Relaxed structures: Ag2ZnCl4

In Ag2ZnCl4, every Cl atom was replaced by F, Br or I. Each began in the structure of Ag2ZnCl4, and the atoms and the lattice relaxed within its symmetry.

Ag2ZnCl4 (I-4), relaxed in PBEsol+D3(BJ) (GPAW):
{"group": "I-4", "cell": {"a": 5.543, "c": 10.264}, "sites": [["Ag", "2a", 0, 0, 0], ["Ag", "2d", 0, 0.5, 0.75], ["Cl", "8g", 0.197, 0.2597, 0.3691], ["Zn", "2b", 0, 0, 0.5]]}

Ag2ZnCl4 (I-4), relaxed in r2SCAN+SOC (our DFT code):
{"group": "I-4", "cell": {"a": 5.712, "c": 10.959}, "sites": [["Ag", "2a", 0, 0, 0], ["Ag", "2d", 0, 0.5, 0.75], ["Cl", "8g", 0.2056, 0.2454, 0.3767], ["Zn", "2b", 0, 0, 0.5]]}

Ag2ZnCl4 (I-4), relaxed in HISS+SOC (our DFT code):
{"group": "I-4", "cell": {"a": 5.741, "c": 11.743}, "sites": [["Ag", "2a", 0, 0, 0], ["Ag", "2d", 0, 0.5, 0.75], ["Cl", "8g", 0.2198, 0.2297, 0.3845], ["Zn", "2b", 0, 0, 0.5]]}

Ag2ZnCl4 (I-4), relaxed in LDA (CP2K):
{"group": "I-4", "cell": {"a": 5.516, "c": 10.402}, "sites": [["Ag", "2a", 0, 0, 0], ["Ag", "2d", 0, 0.5, 0.75], ["Cl", "8g", 0.1977, 0.2587, 0.3699], ["Zn", "2b", 0, 0, 0.5]]}

Ag2ZnF4 (I-4), unstable to distortion according to a learned potential, relaxed in PBEsol (our DFT code):
{"group": "I-4", "cell": {"a": 5.104, "c": 10.931}, "sites": [["Ag", "2a", 0, 0, 0], ["Ag", "2d", 0, 0.5, 0.75], ["F", "8g", 0.1842, 0.7516, 0.5973], ["Zn", "2b", 0, 0, 0.5]]}

Ag2ZnF4 (I-4), unstable to distortion according to a learned potential, relaxed in r2SCAN+SOC (our DFT code):
{"group": "I-4", "cell": {"a": 5.087, "c": 11.031}, "sites": [["Ag", "2a", 0, 0, 0], ["Ag", "2d", 0, 0.5, 0.75], ["F", "8g", 0.185, 0.7551, 0.5979], ["Zn", "2b", 0, 0, 0.5]]}

Ag2ZnF4 (I-4), unstable to distortion according to a learned potential, relaxed in HSE06 (our DFT code):
{"group": "I-4", "cell": {"a": 5.188, "c": 11.176}, "sites": [["Ag", "2a", 0, 0, 0], ["Ag", "2d", 0, 0.5, 0.75], ["F", "8g", 0.1775, 0.7507, 0.5948], ["Zn", "2b", 0, 0, 0.5]]}

Ag2ZnF4 (I-4), unstable to distortion according to a learned potential, relaxed in HISS+SOC (our DFT code):
{"group": "I-4", "cell": {"a": 5.16, "c": 11.145}, "sites": [["Ag", "2a", 0, 0, 0], ["Ag", "2d", 0, 0.5, 0.75], ["F", "8g", 0.1766, 0.7501, 0.5946], ["Zn", "2b", 0, 0, 0.5]]}

Ag2ZnF4 (I-4), unstable to distortion according to a learned potential, relaxed in LDA (CP2K):
{"group": "I-4", "cell": {"a": 5.009, "c": 10.751}, "sites": [["Ag", "2a", 0, 0, 0], ["Ag", "2d", 0, 0.5, 0.75], ["F", "8g", 0.189, 0.7537, 0.5991], ["Zn", "2b", 0, 0, 0.5]]}

Ag2ZnBr4 (I-4), relaxed in PBEsol (our DFT code):
{"group": "I-4", "cell": {"a": 5.832, "c": 11.585}, "sites": [["Ag", "2a", 0, 0, 0], ["Ag", "2d", 0, 0.5, 0.75], ["Br", "8g", 0.2108, 0.2524, 0.3736], ["Zn", "2b", 0, 0, 0.5]]}

Ag2ZnBr4 (I-4), relaxed in r2SCAN+SOC (our DFT code):
{"group": "I-4", "cell": {"a": 5.951, "c": 11.633}, "sites": [["Ag", "2a", 0, 0, 0], ["Ag", "2d", 0, 0.5, 0.75], ["Br", "8g", 0.2086, 0.2494, 0.3747], ["Zn", "2b", 0, 0, 0.5]]}

Ag2ZnBr4 (I-4), relaxed in HISS+SOC (our DFT code):
{"group": "I-4", "cell": {"a": 5.974, "c": 12.042}, "sites": [["Ag", "2a", 0, 0, 0], ["Ag", "2d", 0, 0.5, 0.75], ["Br", "8g", 0.2152, 0.2412, 0.379], ["Zn", "2b", 0, 0, 0.5]]}

Ag2ZnBr4 (I-4), relaxed in LDA (CP2K):
{"group": "I-4", "cell": {"a": 5.763, "c": 11.176}, "sites": [["Ag", "2a", 0, 0, 0], ["Ag", "2d", 0, 0.5, 0.75], ["Br", "8g", 0.203, 0.26, 0.3696], ["Zn", "2b", 0, 0, 0.5]]}

Ag2ZnI4 (I-4), relaxed in PBEsol (our DFT code):
{"group": "I-4", "cell": {"a": 6.174, "c": 12.394}, "sites": [["Ag", "2a", 0, 0, 0], ["Ag", "2d", 0, 0.5, 0.75], ["I", "8g", 0.2188, 0.2553, 0.3721], ["Zn", "2b", 0, 0, 0.5]]}

Ag2ZnI4 (I-4), relaxed in PBEsol+D3(BJ) (GPAW):
{"group": "I-4", "cell": {"a": 6.081, "c": 11.965}, "sites": [["Ag", "2a", 0, 0, 0], ["Ag", "2d", 0, 0.5, 0.75], ["I", "8g", 0.2103, 0.2639, 0.3677], ["Zn", "2b", 0, 0, 0.5]]}

Ag2ZnI4 (I-4), relaxed in r2SCAN+SOC (our DFT code):
{"group": "I-4", "cell": {"a": 6.311, "c": 12.629}, "sites": [["Ag", "2a", 0, 0, 0], ["Ag", "2d", 0, 0.5, 0.75], ["I", "8g", 0.2192, 0.2503, 0.3743], ["Zn", "2b", 0, 0, 0.5]]}

Ag2ZnI4 (I-4), relaxed in HSE06 (our DFT code):
{"group": "I-4", "cell": {"a": 6.354, "c": 12.874}, "sites": [["Ag", "2a", 0, 0, 0], ["Ag", "2d", 0, 0.5, 0.75], ["I", "8g", 0.223, 0.2459, 0.3765], ["Zn", "2b", 0, 0, 0.5]]}

Ag2ZnI4 (I-4), relaxed in HISS+SOC (our DFT code):
{"group": "I-4", "cell": {"a": 6.324, "c": 12.748}, "sites": [["Ag", "2a", 0, 0, 0], ["Ag", "2d", 0, 0.5, 0.75], ["I", "8g", 0.22, 0.2477, 0.3757], ["Zn", "2b", 0, 0, 0.5]]}

Ag2ZnI4 (I-4), relaxed in LDA (CP2K):
{"group": "I-4", "cell": {"a": 6.127, "c": 12.206}, "sites": [["Ag", "2a", 0, 0, 0], ["Ag", "2d", 0, 0.5, 0.75], ["I", "8g", 0.2139, 0.2595, 0.3701], ["Zn", "2b", 0, 0, 0.5]]}

Ag2ZnBr4 (I-4), held on the lattice of Ag2ZnCl4, relaxed in r2SCAN (our DFT code):
{"group": "I-4", "cell": {"a": 5.713, "c": 10.965}, "sites": [["Ag", "2a", 0, 0, 0], ["Ag", "2d", 0, 0.5, 0.75], ["Br", "8g", 0.195, 0.2649, 0.3669], ["Zn", "2b", 0, 0, 0.5]]}

Ag2ZnBr4 (I-4), held on the lattice of Ag2ZnCl4, relaxed in PBEsol (our DFT code):
{"group": "I-4", "cell": {"a": 5.598, "c": 11.108}, "sites": [["Ag", "2a", 0, 0, 0], ["Ag", "2d", 0, 0.5, 0.75], ["Br", "8g", 0.1968, 0.2674, 0.3663], ["Zn", "2b", 0, 0, 0.5]]}

Ag2ZnBr4 (I-4), held on the lattice of Ag2ZnCl4, relaxed in r2SCAN+SOC (our DFT code):
{"group": "I-4", "cell": {"a": 5.712, "c": 10.964}, "sites": [["Ag", "2a", 0, 0, 0], ["Ag", "2d", 0, 0.5, 0.75], ["Br", "8g", 0.1951, 0.265, 0.3669], ["Zn", "2b", 0, 0, 0.5]]}

Ag2ZnBr4 (I-4), held on the lattice of Ag2ZnCl4, relaxed in HSE06 (our DFT code):
{"group": "I-4", "cell": {"a": 5.764, "c": 11.801}, "sites": [["Ag", "2a", 0, 0, 0], ["Ag", "2d", 0, 0.5, 0.75], ["Br", "8g", 0.2033, 0.2562, 0.3724], ["Zn", "2b", 0, 0, 0.5]]}

Ag2ZnBr4 (I-4), held on the lattice of Ag2ZnCl4, relaxed in HISS+SOC (our DFT code):
{"group": "I-4", "cell": {"a": 5.743, "c": 11.755}, "sites": [["Ag", "2a", 0, 0, 0], ["Ag", "2d", 0, 0.5, 0.75], ["Br", "8g", 0.2018, 0.2562, 0.3725], ["Zn", "2b", 0, 0, 0.5]]}

Ag2ZnBr4 (I-4), held on the lattice of Ag2ZnCl4, relaxed in LDA (CP2K):
{"group": "I-4", "cell": {"a": 5.516, "c": 10.407}, "sites": [["Ag", "2a", 0, 0, 0], ["Ag", "2d", 0, 0.5, 0.75], ["Br", "8g", 0.1905, 0.2742, 0.3622], ["Zn", "2b", 0, 0, 0.5]]}
